Crystal record: Zr2WSiO8 (R3m)

This crystal was derived from Sn2GeSiO8 (R3m; itself made from SiO2 by substitution) by replacing Ge by W, then replacing Sn by Zr.

VASP relaxed the cell in r2SCAN, with PBE PAW potentials (O, Si, Zr_sv, W_sv), a 520 eV cutoff, Gaussian smearing of 0.1 eV. A copy was also relaxed with the machine-learned potential PET-OMat-S.

Computing times, on virtual CPUs of a shared Intel Xeon server
Method | k-points | One run
r2SCAN (VASP) | 6×6×6 | 3.2 min on 8 CPUs
r2SCAN+rVV10 (VASP) | 6×6×6 | 9.7 min on 4 CPUs
HSE06 (VASP) | 4×4×4 | 18 min on 16 CPUs
PET-OMat-S | n/a | under 1 s on 1 CPU
One run is the wall time to compute the 12-atom cell from scratch, at fixed geometry with those k-points, plus any analysis of its bands, orbitals and charges, which differs between methods.

A machine-learned potential finds that this structure, once disturbed, distorts and gains at least 9 meV per atom. The density of states is a broadened average over interpolated bands, and can be 20% or more from the value at the Fermi level itself. A review of the runs doubts the band gap and density of states, as a missing or small moment may come from starting with too little spin, or none.

The crystal is trigonal (R3m). Its primitive cell in POSCAR format:
Zr2WSiO8
1.0
5.9437 0 0
-2.9719 -5.1474 0
0 3.4316 -10.2036
O Si W Zr
8 1 1 2
Direct
0.3092 0.6185 0.9277
0.5934 0.6368 0.6802
0.0434 0.0868 0.6802
0.0434 0.6368 0.6802
0.8231 0.6463 0.4694
0.0698 0.6287 0.1877
0.5589 0.1179 0.1877
0.5589 0.6287 0.1877
0.876 0.752 0.628
0.3705 0.7409 0.1114
0.2448 0.4896 0.7345
0.7584 0.5169 0.2753

At 0 K, PET-OMat-S finds it unstable, with imaginary vibration at the zone centre (down to 103i cm⁻¹).

Method | Formation energy (eV/atom) | Volume per atom (Å³) | Density of states within 0.4 eV of E_F (states/eV per atom)
r2SCAN | −2.754 | 26.01 | 0.34
PET-OMat-S | n/a | 26.90 | n/a

It has no band gap in r2SCAN, and the states at the Fermi level are mainly W d and Zr d.